Relaxed structures: Ba2Se3

In Ba2Se3, every Ba atom was replaced by Ca or Sr. Each began in the structure of Ba2Se3, and the atoms and the lattice relaxed within its symmetry.

Ba2Se3 (I41md), relaxed in SOGGA (VASP):
{"group": "I4_1md", "cell": {"a": 6.005, "c": 16.681}, "sites": [["Ba", "4a", 0, 0, 0.3518], ["Ba", "4a", 0, 0, 0.7463], ["Se", "4a", 0, 0, 0.5509], ["Se", "8b", 0, 0.1997, 0.167]]}

Ba2Se3 (I41md), relaxed in LDA (Quantum ESPRESSO):
{"group": "I4_1md", "cell": {"a": 5.974, "c": 16.612}, "sites": [["Ba", "4a", 0, 0, 0.352], ["Ba", "4a", 0, 0, 0.7461], ["Se", "4a", 0, 0, 0.5509], ["Se", "8b", 0, 0.2006, 0.1669]]}

Ba2Se3 (I41md), relaxed in HISS+SOC (our DFT code):
{"group": "I4_1md", "cell": {"a": 6.198, "c": 16.793}, "sites": [["Ba", "4a", 0, 0, 0.3502], ["Ba", "4a", 0, 0, 0.7499], ["Se", "4a", 0, 0, 0.5525], ["Se", "8b", 0, 0.1909, 0.1651]]}

Ca2Se3 (I41md), relaxed in r2SCAN (our DFT code):
{"group": "I4_1md", "cell": {"a": 5.745, "c": 15.111}, "sites": [["Ca", "4a", 0, 0, 0.3496], ["Ca", "4a", 0, 0, 0.749], ["Se", "4a", 0, 0, 0.5515], ["Se", "8b", 0, 0.2083, 0.1664]]}

Ca2Se3 (I41md), relaxed in PBEsol (our DFT code):
{"group": "I4_1md", "cell": {"a": 5.61, "c": 15.074}, "sites": [["Ca", "4a", 0, 0, 0.3499], ["Ca", "4a", 0, 0, 0.7471], ["Se", "4a", 0, 0, 0.5505], ["Se", "8b", 0, 0.2156, 0.1677]]}

Ca2Se3 (I41md), relaxed in SOGGA (VASP):
{"group": "I4_1md", "cell": {"a": 5.576, "c": 15.082}, "sites": [["Ca", "4a", 0, 0, 0.3502], ["Ca", "4a", 0, 0, 0.7465], ["Se", "4a", 0, 0, 0.55], ["Se", "8b", 0, 0.2172, 0.1681]]}

Ca2Se3 (I41md), relaxed in LDA (Quantum ESPRESSO):
{"group": "I4_1md", "cell": {"a": 5.523, "c": 14.886}, "sites": [["Ca", "4a", 0, 0, 0.3503], ["Ca", "4a", 0, 0, 0.7464], ["Se", "4a", 0, 0, 0.55], ["Se", "8b", 0, 0.219, 0.1681]]}

Ca2Se3 (I41md), relaxed in HSE06 (our DFT code):
{"group": "I4_1md", "cell": {"a": 5.738, "c": 15.151}, "sites": [["Ca", "4a", 0, 0, 0.3494], ["Ca", "4a", 0, 0, 0.749], ["Se", "4a", 0, 0, 0.5513], ["Se", "8b", 0, 0.2079, 0.1666]]}

Ca2Se3 (I41md), relaxed in HISS+SOC (our DFT code):
{"group": "I4_1md", "cell": {"a": 5.752, "c": 15.102}, "sites": [["Ca", "4a", 0, 0, 0.3492], ["Ca", "4a", 0, 0, 0.7496], ["Se", "4a", 0, 0, 0.5514], ["Se", "8b", 0, 0.2059, 0.1663]]}

Sr2Se3 (I41md), relaxed in PBEsol (our DFT code):
{"group": "I4_1md", "cell": {"a": 5.832, "c": 15.891}, "sites": [["Se", "4a", 0, 0, 0.5511], ["Se", "8b", 0, 0.2067, 0.167], ["Sr", "4a", 0, 0, 0.3501], ["Sr", "4a", 0, 0, 0.7478]]}

Sr2Se3 (I41md), relaxed in SOGGA (VASP):
{"group": "I4_1md", "cell": {"a": 5.802, "c": 15.892}, "sites": [["Se", "4a", 0, 0, 0.5507], ["Se", "8b", 0, 0.2078, 0.1673], ["Sr", "4a", 0, 0, 0.3504], ["Sr", "4a", 0, 0, 0.7472]]}

Sr2Se3 (I41md), relaxed in LDA (Quantum ESPRESSO):
{"group": "I4_1md", "cell": {"a": 5.74, "c": 15.723}, "sites": [["Se", "4a", 0, 0, 0.5506], ["Se", "8b", 0, 0.2098, 0.1674], ["Sr", "4a", 0, 0, 0.3506], ["Sr", "4a", 0, 0, 0.7469]]}

Sr2Se3 (I41md), relaxed in HISS+SOC (our DFT code):
{"group": "I4_1md", "cell": {"a": 5.959, "c": 15.928}, "sites": [["Se", "4a", 0, 0, 0.5519], ["Se", "8b", 0, 0.1989, 0.1657], ["Sr", "4a", 0, 0, 0.3494], ["Sr", "4a", 0, 0, 0.7501]]}

Sr2Se3 (I41md), held on the lattice of Ba2Se3, relaxed in r2SCAN (our DFT code):
{"group": "I4_1md", "cell": {"a": 6.206, "c": 16.894}, "sites": [["Se", "4a", 0, 0, 0.5546], ["Se", "8b", 0, 0.1938, 0.1644], ["Sr", "4a", 0, 0, 0.3456], ["Sr", "4a", 0, 0, 0.754]]}

Sr2Se3 (I41md), held on the lattice of Ba2Se3, relaxed in PBEsol (our DFT code):
{"group": "I4_1md", "cell": {"a": 6.054, "c": 16.715}, "sites": [["Se", "4a", 0, 0, 0.5531], ["Se", "8b", 0, 0.1991, 0.1657], ["Sr", "4a", 0, 0, 0.3469], ["Sr", "4a", 0, 0, 0.7516]]}

Sr2Se3 (I41md), held on the lattice of Ba2Se3, relaxed in SOGGA (VASP):
{"group": "I4_1md", "cell": {"a": 6.005, "c": 16.681}, "sites": [["Se", "4a", 0, 0, 0.5523], ["Se", "8b", 0, 0.2006, 0.1662], ["Sr", "4a", 0, 0, 0.3476], ["Sr", "4a", 0, 0, 0.7505]]}

Sr2Se3 (I41md), held on the lattice of Ba2Se3, relaxed in LDA (Quantum ESPRESSO):
{"group": "I4_1md", "cell": {"a": 5.974, "c": 16.615}, "sites": [["Se", "4a", 0, 0, 0.5525], ["Se", "8b", 0, 0.2013, 0.166], ["Sr", "4a", 0, 0, 0.3474], ["Sr", "4a", 0, 0, 0.751]]}

Sr2Se3 (I41md), held on the lattice of Ba2Se3, relaxed in HSE06 (our DFT code):
{"group": "I4_1md", "cell": {"a": 6.211, "c": 16.833}, "sites": [["Se", "4a", 0, 0, 0.5548], ["Se", "8b", 0, 0.1925, 0.1642], ["Sr", "4a", 0, 0, 0.3453], ["Sr", "4a", 0, 0, 0.7544]]}

Sr2Se3 (I41md), held on the lattice of Ba2Se3, relaxed in HISS+SOC (our DFT code):
{"group": "I4_1md", "cell": {"a": 6.198, "c": 16.793}, "sites": [["Se", "4a", 0, 0, 0.5546], ["Se", "8b", 0, 0.1918, 0.1642], ["Sr", "4a", 0, 0, 0.3452], ["Sr", "4a", 0, 0, 0.7547]]}
